Relaxed structures: NbMoO5

Biaxial strain was applied to NbMoO5 in the (001) plane. Positive strain is tensile. Indices refer to the conventional cell of the ordered crystal (Amm2). The atoms and the rest of the lattice relaxed, so that the only stress is the imposed one.

NbMoO5 (Amm2), -2.4% biaxial strain in the (001) plane, relaxed in PBEsol:
{"group": "Amm2", "cell": {"a": 3.704, "b": 3.739, "c": 13.183}, "sites": [["Mo", "2a", 0, 0, 0.1566], ["Nb", "2a", 0, 0, 0.8679], ["O", "2a", 0, 0, 0.0042], ["O", "2a", 0, 0, 0.314], ["O", "2a", 0, 0, 0.6621], ["O", "2b", 0.5, 0, 0.156], ["O", "2b", 0.5, 0, 0.8394]]}

NbMoO5 (Amm2), -1.2% biaxial strain in the (001) plane, relaxed in PBEsol:
{"group": "Amm2", "cell": {"a": 3.749, "b": 3.785, "c": 13.057}, "sites": [["Mo", "2a", 0, 0, 0.1561], ["Nb", "2a", 0, 0, 0.8656], ["O", "2a", 0, 0, 0.0035], ["O", "2a", 0, 0, 0.3143], ["O", "2a", 0, 0, 0.6629], ["O", "2b", 0.5, 0, 0.1557], ["O", "2b", 0.5, 0, 0.8418]]}

NbMoO5 (Amm2), +1.2% biaxial strain in the (001) plane, spin-polarized, relaxed in PBEsol:
{"group": "Amm2", "cell": {"a": 3.84, "b": 3.877, "c": 12.737}, "sites": [["Mo", "2a", 0, 0, 0.1542], ["Nb", "2a", 0, 0, 0.8587], ["O", "2a", 0, 0, 0.0023], ["O", "2a", 0, 0, 0.3162], ["O", "2a", 0, 0, 0.6687], ["O", "2b", 0.5, 0, 0.1543], ["O", "2b", 0.5, 0, 0.8457]]}

NbMoO5 (Amm2), +2.4% biaxial strain in the (001) plane, spin-polarized, relaxed in PBEsol:
{"group": "Amm2", "cell": {"a": 3.886, "b": 3.923, "c": 12.605}, "sites": [["Mo", "2a", 0, 0, 0.1538], ["Nb", "2a", 0, 0, 0.8559], ["O", "2a", 0, 0, 0.0021], ["O", "2a", 0, 0, 0.3174], ["O", "2a", 0, 0, 0.6701], ["O", "2b", 0.5, 0, 0.1543], ["O", "2b", 0.5, 0, 0.8464]]}

NbMoO5 (Amm2), +2.4% biaxial strain in the (001) plane, other dimensions held, spin-polarized, relaxed in PBEsol:
{"group": "Amm2", "cell": {"a": 3.886, "b": 3.923, "c": 12.873}, "sites": [["Mo", "2a", 0, 0, 0.1542], ["Nb", "2a", 0, 0, 0.8591], ["O", "2a", 0, 0, 0.0017], ["O", "2a", 0, 0, 0.315], ["O", "2a", 0, 0, 0.6685], ["O", "2b", 0.5, 0, 0.154], ["O", "2b", 0.5, 0, 0.8475]]}
